Computed properties of Sr2FeOsO6 (P4/mmm)

This crystal was modelled from Sr2FeOsO6 (I4/mmm) by rearranging the Fe and Os atoms into a pattern of space group P4/mmm.

VASP relaxed the cell in PBE, with PBE PAW potentials (O, Fe, Sr_sv, Os), a 520 eV cutoff, Gaussian smearing of 0.1 eV. That geometry also served for LDA (Quantum ESPRESSO). A copy was also relaxed with the machine-learned potential PET-OMat-S.

Computing times, on virtual CPUs of a shared server
Method | k-points | One run
PBE (VASP) | 5×5×8 | not given
LDA (Quantum ESPRESSO) | 5×5×8 | 4 min on 6 CPUs
PET-OMat-S | n/a | under 1 s on 1 CPU
One run is the wall time to compute the 10-atom cell from scratch, at fixed geometry with those k-points, plus any analysis of its bands, orbitals and charges, which differs between methods.

The density of states is a broadened average over interpolated bands, and can be 20% or more from the value at the Fermi level itself. PBE often misses the gap of magnetic compounds like this one. The spins were started parallel, and another order may lie lower.

The crystal is tetragonal (P4/mmm). Its primitive cell in POSCAR format:
Sr2FeOsO6
1.0
2.8386 1.6389 4.6354
-2.8386 4.9166 0
-2.7253 -1.5735 2.2252
O Fe Os Sr
6 1 1 2
Direct
0.7423 0.7423 0
0.2486 0.2486 0
0.2486 0.7423 0
0.7423 0.2486 0
0.9955 0.9955 0.5
0.4955 0.4955 0.5
0.9955 0.9955 0
0.4955 0.4955 0
0.9955 0.4955 0.5
0.4955 0.9955 0.5

Property | Method and value
Formation energy (eV/atom) | PBE gives −1.879
Spin moment per atom (μB) | PBE gives 0.53, LDA gives 0.48
Volume per atom (Å³) | PBE gives 12.42, PET-OMat-S gives 12.61
Bulk modulus (GPa) | PET-OMat-S gives 152
Density of states at E_F (states/eV per atom) | PBE gives 0.44, LDA gives 0.48

It has no band gap in PBE, and the states at the Fermi level are mainly Os d and O p.

At 0 K, PET-OMat-S finds it unstable, with imaginary vibration at the zone centre (down to 86i cm⁻¹).